Relaxed structures: Mg2CeLa

Films of Mg2CeLa with (110) faces were cut to different thicknesses. Each has the bulk's composition, and bare surfaces. The in-plane lattice was held at the bulk's, and all atoms relaxed.

Mg2CeLa (Fm-3m), spin-polarized, relaxed in PBEsol (GPAW):
{"group": "Fm-3m", "cell": {"a": 7.697}, "sites": [["Ce", "4b", 0, 0, 0.5], ["La", "4a", 0, 0, 0], ["Mg", "8c", 0.25, 0.25, 0.25]]}

The (110) surface of Mg2CeLa (Fm-3m), 5.4 Å film, spin-polarized, relaxed in PBEsol (GPAW):
8
Lattice="5.4426 0 0 0 7.697 0 0 0 15.7214" pbc="T T F"
Mg 0 1.861 6.03
Mg 0 5.836 6.03
La 2.721 3.848 7.03
Ce 2.721 0 7.165
Ce 0 3.848 8.556
La 0 0 8.691
Mg 2.721 1.987 9.692
Mg 2.721 5.71 9.692
